Relaxed structures: GeSb2Te4

In a sheet of GeSb2Te4, every Sb atom was replaced by Sc or Bi. Each began in the structure of GeSb2Te4, and the atoms and the in-plane lattice relaxed within its symmetry.

A sheet of GeSc2Te4, relaxed in r2SCAN (VASP) (doubtful: this method may have relaxed the cell to another structure than the given one):
7
Lattice="4.1075 0 0 -2.0537 3.5572 0 0 0 23.8916" pbc="T T F"
Te 0 0 6.054
Ge 2.054 1.186 7.519
Te 0 2.371 10.359
Sc 0 0 11.931
Te 2.054 1.186 13.838
Sc 0 2.371 15.766
Te 0 0 17.311
